Relaxed structures from a DFT study of interstitial B in La2O3 (P-3m1)

They can include metastable forms and reference structures, such as a clean host or a free molecule. Learned potentials proposed many of the starting structures, and made any amorphous part.

A periodic cell (BLa24O36, charge -3), relaxed in HSE06:
61
Lattice="7.8705 0 -6.1266 -3.9353 6.8161 -6.1266 3.9353 6.8161 6.1266" pbc="T T T"
O 3.973 9.204 -8.325
O 1.944 5.703 -8.161
O 5.876 5.696 -8.158
La 2.061 8.023 -7.594
La 5.879 8.003 -7.589
La 3.908 4.562 -7.549
O 6.184 3.152 -6.187
O 3.989 7.248 -6.187
O 2.071 10.217 -6.069
O 5.948 10.297 -6.119
O 7.853 13.559 -6.116
O -0.217 6.707 -6.027
O 7.827 7.061 -6.023
O 3.907 4.568 -5.267
La 7.847 2.35 -4.583
La -2.022 5.698 -4.553
La -0.095 9.097 -4.637
La 3.855 9.081 -4.585
La 7.854 9.132 -4.552
La 5.89 12.494 -4.553
La 3.991 2.192 -4.512
La 1.813 5.679 -4.507
La 5.92 5.82 -4.516
O 7.889 4.661 -3.972
O 1.832 7.962 -3.968
O 5.965 1.092 -3.856
O -0.127 4.519 -3.855
O -2.003 7.944 -3.906
O 5.886 8.077 -3.856
O 3.935 11.386 -3.906
O 7.843 11.379 -3.886
B 3.909 4.563 -3.844
O 0.022 2.189 -2.196
O 9.864 5.693 -2.223
O 3.792 9.12 -2.198
O -0.049 9.159 -2.221
O 1.91 12.473 -2.223
O 3.944 2.128 -1.958
O 1.78 5.747 -1.956
O 7.838 9.109 -2.035
O 5.994 5.811 -1.939
La 1.959 1.099 -1.507
La -0.045 4.433 -1.467
La 3.906 4.564 -1.491
La 7.884 4.609 -1.506
La 1.883 7.984 -1.504
La 9.833 7.954 -1.462
La 5.768 8.052 -1.469
La -0.026 11.381 -1.511
La 3.882 11.371 -1.461
O 5.482 10.109 -0.062
O 1.857 10.282 0.012
O 1.858 3.326 0.058
O 8.053 6.737 0.103
O 3.85 6.962 0.053
La 5.921 5.644 1.486
La 1.965 5.765 1.488
La 3.956 9.076 1.543
O 3.909 4.564 2.071
O 5.935 7.881 2.152
O 1.921 7.993 2.221

A periodic cell (BLa24O36, charge +2, net moment 1 μB), relaxed in HSE06:
61
Lattice="7.8705 0 -6.1266 -3.9353 6.8161 -6.1266 3.9353 6.8161 6.1266" pbc="T T T"
O 4.351 5.111 -9.824
B 4.985 6.204 -9.112
O 1.941 5.614 -8.354
O 3.988 9.227 -8.201
O 5.833 5.747 -8.026
La 2.049 7.912 -7.665
La 3.801 4.546 -7.366
La 5.886 8.092 -7.393
O 5.954 3.344 -6.115
O 0.049 6.886 -6.098
O 7.876 7.008 -6.056
O 6.162 10.354 -6.061
O 3.776 6.868 -5.988
O 1.85 10.184 -6.036
La -1.803 5.583 -5.328
La 0.013 9.1 -4.687
La 3.972 2.238 -4.593
La 7.869 2.28 -4.58
La 5.887 5.707 -4.594
La 3.835 9.044 -4.593
La 7.898 9.13 -4.566
La 5.967 12.545 -4.644
La 1.904 5.707 -4.542
O 3.95 11.362 -4.053
O 3.912 4.543 -4.008
O -0.13 4.585 -4.022
O 7.84 4.574 -3.994
O 5.89 7.989 -4
O 5.929 1.143 -3.947
O 1.9 7.946 -3.878
O -2.313 7.313 -3.709
O 0 2.311 -2.262
O 9.793 5.711 -2.251
O -0.159 9.066 -2.299
O 3.959 2.279 -2.199
O 5.872 5.7 -2.175
O 3.883 9.053 -2.208
O 7.822 9.213 -2.186
O 1.907 5.605 -2.088
O 1.99 12.476 -2.077
La 4.005 11.294 -1.689
La 1.945 1.203 -1.617
La -0.083 4.49 -1.568
La -0.093 11.358 -1.646
La 3.944 4.534 -1.543
La 7.862 4.65 -1.533
La 1.871 7.948 -1.497
La 5.872 7.985 -1.536
La 9.832 7.984 -1.524
O 5.82 10.246 -0.067
O 7.932 6.846 -0.027
O 3.923 6.855 -0.007
O 1.856 10.141 -0.02
O 1.915 3.12 0.102
La 1.931 5.739 1.479
La 5.883 5.676 1.483
La 3.922 9.078 1.46
O 3.908 4.574 2.098
O 5.905 7.946 2.122
O 1.951 7.975 2.178
O 3.863 6.82 6

A periodic cell (BLa24O36, charge +3), relaxed in DD-RSH-CAM:
61
Lattice="7.8705 0 -6.1266 -3.9353 6.8161 -6.1266 3.9353 6.8161 6.1266" pbc="T T T"
O 4.46 5.081 -9.713
O 5.548 7.213 -9.72
B 5.21 6.048 -9.096
O 2.035 5.617 -8.372
O 4.01 9.19 -8.212
O 5.708 5.804 -7.843
La 2.013 7.938 -7.641
La 3.742 4.446 -7.279
La 5.956 8.188 -7.342
O 5.961 3.302 -6.11
O 0.041 6.894 -6.114
O 7.891 7.072 -6.067
O 6.227 10.357 -6.081
O 3.676 6.903 -6.028
O 1.844 10.158 -6.049
La -1.822 5.599 -5.438
La 0.031 9.138 -4.712
La 5.965 12.549 -4.665
La 3.998 2.215 -4.571
La 7.869 2.285 -4.579
La 5.877 5.709 -4.607
La 3.81 9.03 -4.605
La 1.866 5.731 -4.528
La 7.912 9.128 -4.539
O 3.899 4.548 -4.056
O 3.965 11.364 -4.072
O -0.207 4.638 -3.977
O 7.835 4.582 -4.015
O 5.874 7.981 -4.027
O 5.95 1.129 -3.919
O 1.892 7.949 -3.868
O -0.01 2.335 -2.26
O 9.786 5.709 -2.267
O -0.162 9.098 -2.329
O 3.952 2.3 -2.207
O 5.867 5.69 -2.196
O 3.879 9.07 -2.236
O 1.883 5.596 -2.079
O 7.796 9.175 -2.149
O 2.011 12.493 -2.073
La 4.04 11.306 -1.739
La -0.088 11.375 -1.684
La 1.941 1.233 -1.644
La -0.102 4.494 -1.572
La 3.931 4.557 -1.571
La 7.859 4.645 -1.571
La 5.815 7.967 -1.557
La 1.881 7.96 -1.503
La 9.829 7.976 -1.523
O 3.91 6.889 -0.061
O 5.758 10.268 -0.088
O 7.986 6.808 0.013
O 1.855 10.162 -0.011
O 1.906 3.072 0.118
La 5.908 5.698 1.477
La 1.933 5.763 1.478
La 3.904 9.113 1.467
O 3.919 4.613 2.062
O 5.899 7.963 2.096
O 1.959 7.981 2.19
O 3.882 6.794 6.03

A periodic cell (BLa24O36, charge +2, net moment 1 μB), relaxed in DD-RSH-CAM:
61
Lattice="7.8705 0 -6.1266 -3.9353 6.8161 -6.1266 3.9353 6.8161 6.1266" pbc="T T T"
O 4.463 5.065 -9.727
O 5.541 7.201 -9.708
B 5.209 6.032 -9.096
O 1.975 5.77 -8.283
O 4.019 9.206 -8.226
O 5.684 5.767 -7.843
La 2.023 8 -7.631
La 3.661 4.405 -7.391
La 5.944 8.173 -7.326
O 6.04 3.29 -6.062
O 0 6.969 -6.079
O 7.876 7.019 -6.113
O 6.182 10.332 -6.109
O 3.712 6.965 -6.003
La -1.818 5.609 -5.452
La 0.038 9.147 -4.711
La 4.015 2.206 -4.603
La 7.873 2.296 -4.582
La 5.872 5.674 -4.642
La 1.881 5.753 -4.56
La 3.86 9.042 -4.576
La 5.961 12.496 -4.599
La 7.875 9.171 -4.476
O 3.888 4.543 -4.068
O 3.909 11.389 -4.072
O -0.194 4.642 -3.991
O 7.846 4.59 -4.003
O 5.904 7.926 -4.034
O 5.96 1.139 -3.932
O 1.892 7.96 -3.881
O 0.008 2.336 -2.27
O 9.801 5.704 -2.262
O -0.171 9.088 -2.329
O 3.957 2.318 -2.236
O 5.858 5.685 -2.205
O 3.834 9.025 -2.216
O 1.883 5.604 -2.116
O 7.901 9.061 -2.059
O 2.016 12.497 -2.067
La 4.062 11.276 -1.752
La 1.967 1.238 -1.655
La -0.083 11.362 -1.674
La -0.094 4.498 -1.578
La 3.927 4.568 -1.585
La 7.865 4.664 -1.557
La 5.825 7.983 -1.587
La 9.877 7.944 -1.496
La 1.852 7.955 -1.5
O 5.747 10.256 -0.099
O 7.976 6.762 0.031
O 3.884 6.875 -0.036
O 1.834 10.166 -0.012
O 1.915 3.099 0.093
O 5.759 3.378 0.061
La 5.896 5.71 1.464
La 1.931 5.777 1.481
La 3.893 9.114 1.458
O 3.913 4.618 2.08
O 5.903 7.977 2.083
O 1.958 7.988 2.192
O 3.919 6.77 6.024

A periodic cell (BLa24O36, charge +1), relaxed in DD-RSH-CAM:
61
Lattice="7.8705 0 -6.1266 -3.9353 6.8161 -6.1266 3.9353 6.8161 6.1266" pbc="T T T"
O 5.885 5.359 -8.437
O 1.895 5.712 -8.216
La 3.85 4.456 -7.663
La 6.046 7.544 -7.724
La 1.895 7.951 -7.482
O 4.503 9.353 -7.252
B 5.642 9.738 -6.499
O 3.985 6.521 -6.168
O -0.018 6.868 -6.227
O 5.729 11.031 -6.175
O 7.773 0.071 -6.133
O 5.921 3.195 -6.13
La 7.869 2.254 -4.848
La -2.066 5.538 -4.686
La 1.985 5.571 -4.654
La 3.991 2.227 -4.594
La 5.835 5.651 -4.608
La -0.079 9 -4.62
La 7.82 9.052 -4.621
La 3.835 9.052 -4.519
La 5.876 12.659 -4.476
O -0.003 4.472 -4.112
O 3.93 4.455 -3.954
O -2.083 7.844 -3.955
O 1.955 7.867 -4.03
O 7.733 11.329 -3.979
O 7.806 4.449 -3.916
O 5.812 7.928 -3.91
O 3.891 11.333 -3.917
O 6.084 1.284 -3.685
O 0.006 2.188 -2.295
O 9.828 5.715 -2.341
O 0 8.968 -2.262
O 3.922 2.212 -2.177
O 1.945 5.614 -2.236
O 5.794 5.717 -2.178
O 7.836 9.02 -2.231
O 1.898 12.459 -2.209
O 3.836 9.071 -2.116
La 1.972 1.083 -1.599
La 0.024 4.418 -1.645
La 7.809 4.817 -1.557
La 9.825 7.933 -1.615
La -0.025 11.303 -1.62
La 3.912 4.492 -1.523
La 1.925 7.863 -1.547
La 5.854 7.986 -1.524
La 3.874 11.362 -1.521
O -0.065 6.597 -0.129
O 5.931 10.159 -0.06
O 1.886 3.321 -0.043
O 5.747 3.379 -0.012
O 3.881 6.744 0.005
O 7.919 6.855 -0.038
O 1.808 10.28 -0.043
La 3.934 8.995 1.441
La 1.925 5.627 1.455
La 5.837 5.611 1.496
O 1.915 7.927 2.017
O 3.89 4.465 2.126
O 5.925 7.891 2.1

A periodic cell (BLa24O36, net moment 1 μB), relaxed in DD-RSH-CAM:
61
Lattice="7.8705 0 -6.1266 -3.9353 6.8161 -6.1266 3.9353 6.8161 6.1266" pbc="T T T"
O 5.925 5.66 -8.26
O 3.981 9.181 -8.27
O 1.913 5.692 -8.224
La 2.045 7.993 -7.651
La 3.917 4.561 -7.597
La 5.898 7.936 -7.628
O 3.95 6.877 -6.153
O 0.098 6.95 -6.155
O 1.979 3.458 -6.141
O 5.947 3.452 -6.111
O 5.883 10.21 -6.079
O 7.593 12.814 -6
La 4.073 2.307 -4.676
La -0.003 9.009 -4.654
La 2.002 5.699 -4.631
La 5.943 5.741 -4.615
La 3.924 9.107 -4.596
La 7.85 9.147 -4.608
La 7.939 2.438 -4.53
La -1.975 5.651 -4.533
La 5.78 12.432 -4.464
O 6.02 1.115 -3.986
O 0.021 4.599 -4.016
O 3.984 4.59 -4.01
O 7.91 4.658 -3.949
O -1.969 7.948 -3.861
O 1.998 7.954 -3.95
O 5.905 7.997 -3.936
O 3.835 11.341 -3.859
O 7.851 11.334 -3.797
O 0.039 2.331 -2.341
O 4.082 2.357 -2.277
O 9.907 5.733 -2.262
O 2.002 5.679 -2.19
O 5.932 5.734 -2.175
O 0.019 9.005 -2.209
O 1.893 12.593 -2.179
O 3.934 9.109 -2.115
O 7.878 9.086 -2.122
La 2.118 1.299 -1.678
La 0.011 11.23 -1.675
La 9.849 8.009 -1.637
La 0.033 4.544 -1.548
La 3.998 4.588 -1.55
La 7.923 4.631 -1.496
La 1.978 7.936 -1.528
La 5.899 7.995 -1.513
La 3.859 11.403 -1.466
B 0.258 0.328 -0.057
O 1.995 3.421 -0.07
O 5.957 3.435 -0.02
O 7.934 6.727 0.019
O 0.016 6.833 -0.007
O 3.96 6.809 0
O 1.939 10.274 -0.035
La 2.01 5.744 1.476
La 5.883 5.702 1.501
La 3.986 9.132 1.452
O 6 8.009 2.042
O 3.943 4.493 2.079
O 1.971 8.019 2.099

A periodic cell (BLa24O36, charge -1, net moment 2 μB), relaxed in DD-RSH-CAM:
61
Lattice="7.8705 0 -6.1266 -3.9353 6.8161 -6.1266 3.9353 6.8161 6.1266" pbc="T T T"
O 5.91 5.745 -8.558
O 1.947 5.627 -8.285
O 3.963 9.037 -8.233
La 3.93 4.528 -7.742
La 5.944 7.877 -7.662
La 1.966 7.899 -7.587
O 5.931 4.566 -6.379
O 0.038 6.781 -6.125
O 3.845 6.861 -6.084
O 1.981 10.177 -6.081
O 5.881 10.21 -6.12
B 5.885 3.252 -6.031
La -1.947 5.671 -4.694
La 2.004 5.665 -4.626
La 0.031 9.066 -4.623
La 3.922 9.069 -4.604
La 7.868 9.067 -4.647
La 5.879 12.479 -4.609
La 3.914 2.187 -4.485
La 7.883 2.205 -4.502
La 5.883 5.736 -4.408
O 0.039 4.505 -4.043
O -1.911 7.963 -4.018
O 7.853 11.348 -4.03
O 3.911 4.517 -3.869
O 7.871 4.533 -3.881
O 1.963 7.933 -3.94
O 5.886 7.992 -3.9
O 3.918 11.34 -3.941
O 5.907 1.051 -3.833
O -0.008 2.243 -2.272
O 7.88 9.058 -2.268
O 9.844 5.59 -2.176
O 1.979 5.688 -2.19
O -0.007 9.077 -2.192
O 3.93 9.073 -2.151
O 3.901 2.234 -2.075
O 1.958 12.467 -2.145
O 5.905 5.686 -2.012
La 0.033 4.534 -1.623
La 9.835 7.861 -1.579
La 1.902 1.117 -1.503
La 3.903 4.526 -1.468
La 7.885 4.489 -1.471
La 1.957 7.938 -1.507
La 5.928 8.008 -1.469
La -0.003 11.32 -1.523
La 3.931 11.329 -1.511
O 1.963 3.466 -0.046
O 3.902 6.796 0.026
O 0.038 6.925 -0.038
O 5.899 10.139 -0.042
O 1.954 10.176 -0.022
O 7.907 6.774 0.051
La 1.944 5.627 1.502
La 5.892 5.642 1.515
La 3.916 9.033 1.484
O 1.956 7.889 2.13
O 3.936 4.521 2.157
O 5.857 7.877 2.197
O 3.941 6.802 6.093

A periodic cell (BLa24O36, charge -2, net moment 1 μB), relaxed in DD-RSH-CAM:
61
Lattice="7.8705 0 -6.1266 -3.9353 6.8161 -6.1266 3.9353 6.8161 6.1266" pbc="T T T"
O 5.96 5.701 -8.214
O 3.966 9.149 -8.237
O 1.99 5.694 -8.128
La 3.996 4.527 -7.601
La 1.993 8.021 -7.606
La 5.966 8.007 -7.604
O 2.065 3.395 -6.098
O 5.867 3.45 -6.134
O 0.062 6.899 -6.069
O 3.991 6.869 -6.058
O 5.895 10.063 -6.068
O 1.994 10.206 -6.131
La 3.974 2.29 -4.607
La 2.026 5.726 -4.634
La 5.92 5.713 -4.628
La 0.044 9.105 -4.598
La 3.996 9.084 -4.613
La 7.889 9.124 -4.609
La 7.914 2.346 -4.541
La -1.875 5.726 -4.528
La 5.871 12.464 -4.412
O 0.111 4.597 -3.99
O 3.963 4.575 -3.958
O 7.851 4.614 -4.018
O 5.918 1.15 -3.888
O -1.9 8.02 -3.866
O 2.015 7.975 -3.937
O 5.951 7.953 -3.916
O 3.948 11.312 -3.929
O 7.918 11.373 -3.884
O 0.028 2.386 -2.357
O 9.799 5.664 -2.448
O 2.075 12.506 -2.342
O 4.009 2.342 -2.182
O 2.007 5.72 -2.165
O 5.938 5.674 -2.187
O 0.074 9.109 -2.167
O 7.889 9.111 -2.183
O 3.985 9.107 -2.141
La 7.947 4.623 -1.552
La 9.912 7.974 -1.587
La 0.07 11.43 -1.583
La 1.98 1.166 -1.549
La 0.064 4.538 -1.541
La 3.971 4.572 -1.526
La 2.013 7.991 -1.515
La 5.956 7.953 -1.503
La 3.899 11.375 -1.493
O 10.729 6.196 -0.244
B 0.126 0.089 -0.081
O 3.997 6.831 -0.051
O 2.069 10.281 -0.057
O 1.976 3.475 -0.037
O 7.737 6.801 -0.024
O 0.021 6.9 -0.007
La 1.991 5.717 1.426
La 5.946 5.698 1.461
La 4.004 9.13 1.462
O 3.977 4.557 2.078
O 2.008 8.015 2.058
O 5.949 7.983 2.12

A periodic cell (BLa24O36, charge -3), relaxed in DD-RSH-CAM:
61
Lattice="7.8705 0 -6.1266 -3.9353 6.8161 -6.1266 3.9353 6.8161 6.1266" pbc="T T T"
O 3.975 9.21 -8.325
O 1.944 5.705 -8.15
O 5.876 5.695 -8.148
La 3.906 4.562 -7.559
La 2.07 8.028 -7.602
La 5.879 8.008 -7.591
O 6.201 3.136 -6.185
O 3.995 7.269 -6.185
O 2.079 10.22 -6.071
O 5.957 10.301 -6.117
O 7.855 13.549 -6.117
O -0.233 6.692 -6.022
O 7.822 7.084 -6.019
O 3.908 4.567 -5.267
La 7.856 2.353 -4.576
La -0.1 9.099 -4.641
La 3.847 9.088 -4.574
La 3.993 2.181 -4.506
La -2.025 5.695 -4.542
La 1.801 5.681 -4.503
La 5.929 5.832 -4.51
La 7.857 9.135 -4.54
La 5.895 12.493 -4.541
O 7.889 4.671 -3.974
O 1.821 7.957 -3.972
O 5.963 1.097 -3.852
B 3.909 4.564 -3.853
O -1.995 7.944 -3.9
O 5.884 8.078 -3.851
O 3.931 11.395 -3.902
O 7.843 11.378 -3.886
O -0.124 4.519 -3.85
O 0.029 2.185 -2.195
O 9.866 5.694 -2.237
O 3.786 9.116 -2.197
O -0.051 9.158 -2.236
O 1.907 12.472 -2.238
O 3.946 2.122 -1.955
O 1.773 5.748 -1.953
O 7.837 9.107 -2.023
O 6.001 5.817 -1.936
La 1.961 1.087 -1.509
La -0.047 4.425 -1.473
La 3.909 4.564 -1.511
La 7.893 4.614 -1.508
La 1.872 7.986 -1.509
La 9.84 7.951 -1.465
La 5.761 8.057 -1.474
La -0.028 11.38 -1.521
La 3.876 11.368 -1.467
O 5.457 10.104 -0.06
O 1.848 10.285 0.01
O 1.855 3.319 0.052
O 8.074 6.728 0.107
O 3.844 6.969 0.051
La 5.921 5.641 1.484
La 1.967 5.768 1.486
La 3.953 9.068 1.553
O 3.909 4.564 2.058
O 5.944 7.875 2.151
O 1.917 7.986 2.226

A periodic cell (BLa24O36, charge +2, net moment 1 μB), relaxed in DD-RSH-CAM:
61
Lattice="7.8705 0 -6.1266 -3.9353 6.8161 -6.1266 3.9353 6.8161 6.1266" pbc="T T T"
O 4.35 5.127 -9.811
B 4.981 6.206 -9.103
O 1.938 5.615 -8.353
O 3.986 9.234 -8.203
O 5.822 5.756 -8.03
La 2.055 7.908 -7.674
La 3.792 4.532 -7.373
La 5.892 8.106 -7.405
O 5.96 3.339 -6.117
O 0.042 6.888 -6.086
O 7.877 7.037 -6.058
O 6.193 10.356 -6.062
O 3.763 6.874 -5.985
O 1.834 10.175 -6.025
La -1.804 5.585 -5.323
La 0.022 9.107 -4.696
La 3.974 2.235 -4.586
La 7.871 2.278 -4.579
La 5.884 5.709 -4.592
La 3.833 9.035 -4.592
La 7.903 9.119 -4.571
La 5.968 12.547 -4.639
La 1.906 5.709 -4.54
O 3.946 11.356 -4.055
O 3.914 4.543 -4.004
O -0.129 4.581 -4.018
O 7.845 4.58 -4.001
O 5.886 7.983 -3.994
O 5.928 1.142 -3.944
O 1.907 7.94 -3.877
O -2.332 7.306 -3.695
O -0.001 2.318 -2.26
O 9.789 5.709 -2.256
O -0.159 9.072 -2.308
O 3.962 2.282 -2.2
O 5.872 5.696 -2.177
O 3.888 9.051 -2.215
O 7.822 9.203 -2.192
O 1.899 5.603 -2.085
O 1.996 12.479 -2.057
La 4.006 11.289 -1.697
La 1.949 1.207 -1.618
La -0.097 4.495 -1.582
La 3.944 4.537 -1.553
La -0.092 11.361 -1.644
La 7.862 4.657 -1.549
La 1.87 7.952 -1.511
La 5.87 7.983 -1.546
La 9.836 7.981 -1.524
O 11.721 6.814 -0.127
O 5.828 10.241 -0.079
O 7.94 6.844 -0.026
O 3.922 6.859 -0.012
O 1.853 10.147 -0.015
O 1.921 3.082 0.121
La 1.939 5.746 1.487
La 5.884 5.675 1.491
La 3.919 9.072 1.465
O 3.91 4.585 2.102
O 5.904 7.943 2.12
O 1.962 7.969 2.184

A periodic cell (BLa24O36, net moment 1 μB), relaxed in HSE06:
61
Lattice="7.8705 0 -6.1266 -3.9353 6.8161 -6.1266 3.9353 6.8161 6.1266" pbc="T T T"
O 5.924 5.704 -8.452
O 1.948 5.627 -8.233
O 3.93 9.024 -8.224
La 3.945 4.565 -7.711
La 1.917 7.911 -7.573
La 5.92 7.895 -7.641
O 6.186 4.204 -6.245
B 5.635 3.058 -6.063
O -0.015 6.766 -6.113
O 3.967 6.772 -6.093
O 5.886 10.207 -6.12
La 2.047 5.633 -4.674
La -1.952 5.663 -4.661
La 0.005 9.046 -4.623
La 3.925 9.105 -4.604
La 7.873 9.101 -4.633
La 5.872 12.5 -4.585
La 3.786 2.108 -4.459
La 7.856 2.219 -4.501
La 5.896 5.814 -4.463
O 4.018 4.442 -3.958
O 0.056 4.533 -4.03
O 1.97 7.928 -4.016
O -1.976 7.953 -4.009
O 7.848 11.377 -3.995
O 7.801 4.496 -3.862
O 5.883 8.037 -3.916
O 3.903 11.362 -3.937
O 5.864 1.081 -3.786
O 2.075 5.696 -2.273
O 7.871 9.089 -2.265
O 9.8 5.567 -2.177
O -0.003 9.043 -2.191
O 3.901 9.086 -2.173
O -0.122 2.3 -2.131
O 5.895 5.736 -2.08
O 1.92 12.452 -2.114
O 3.835 2.216 -2.043
La 0.125 4.614 -1.655
La 9.766 7.786 -1.585
La 3.959 4.521 -1.495
La 7.83 4.484 -1.468
La 1.977 7.932 -1.526
La 5.905 8.032 -1.464
La -0.04 11.299 -1.506
La 3.902 11.342 -1.487
La 1.828 1.104 -1.441
O 5.879 3.417 -0.002
O 1.91 3.496 -0.021
O 0.019 6.823 -0.049
O 3.881 6.79 0.021
O 11.757 6.776 -0.015
O 5.811 10.094 0.028
O 1.952 10.163 0.026
O 7.84 6.806 0.071
La 1.914 5.593 1.489
La 5.844 5.637 1.542
La 3.856 9.048 1.519
O 1.921 7.856 2.143
O 3.907 4.493 2.172
O 5.751 7.87 2.28

A periodic cell (BLa24O36, net moment 1 μB), relaxed in DD-RSH-CAM:
61
Lattice="7.8705 0 -6.1266 -3.9353 6.8161 -6.1266 3.9353 6.8161 6.1266" pbc="T T T"
O 5.925 5.705 -8.456
O 1.945 5.625 -8.239
O 3.931 9.022 -8.223
La 3.944 4.575 -7.72
La 1.915 7.909 -7.579
La 5.923 7.892 -7.643
O 6.17 4.228 -6.255
B 5.648 3.079 -6.07
O -0.011 6.768 -6.112
O 3.957 6.765 -6.09
O 5.885 10.21 -6.12
O 7.83 13.588 -6.145
La 2.041 5.638 -4.661
La -1.949 5.663 -4.656
La 0.009 9.046 -4.614
La 3.926 9.106 -4.598
La 7.871 9.101 -4.627
La 5.871 12.497 -4.583
La 3.789 2.112 -4.454
La 7.864 2.212 -4.488
La 5.891 5.81 -4.456
O 0.054 4.53 -4.026
O 1.971 7.93 -4.009
O -1.969 7.954 -4.003
O 7.848 11.378 -3.994
O 4.009 4.449 -3.945
O 7.8 4.491 -3.864
O 5.881 8.032 -3.916
O 3.901 11.362 -3.935
O 5.865 1.079 -3.788
O 2.066 5.698 -2.266
O 7.872 9.091 -2.266
O 9.8 5.566 -2.181
O -0.002 9.042 -2.192
O 3.904 9.087 -2.175
O -0.117 2.291 -2.142
O 5.895 5.732 -2.08
O 1.918 12.452 -2.119
O 3.838 2.216 -2.046
La 0.123 4.604 -1.658
La 9.767 7.785 -1.593
La 1.832 1.101 -1.45
La 3.956 4.522 -1.499
La 7.83 4.483 -1.474
La 1.978 7.932 -1.528
La 5.907 8.033 -1.469
La -0.04 11.298 -1.511
La 3.899 11.341 -1.492
O 5.881 3.415 -0.001
O 1.904 3.496 -0.02
O 0.02 6.832 -0.048
O 3.882 6.789 0.019
O 5.804 10.09 0.03
O 1.951 10.163 0.029
O 7.844 6.804 0.071
La 1.913 5.593 1.493
La 5.842 5.636 1.547
La 3.859 9.046 1.522
O 1.92 7.859 2.144
O 3.905 4.492 2.173
O 5.759 7.868 2.276
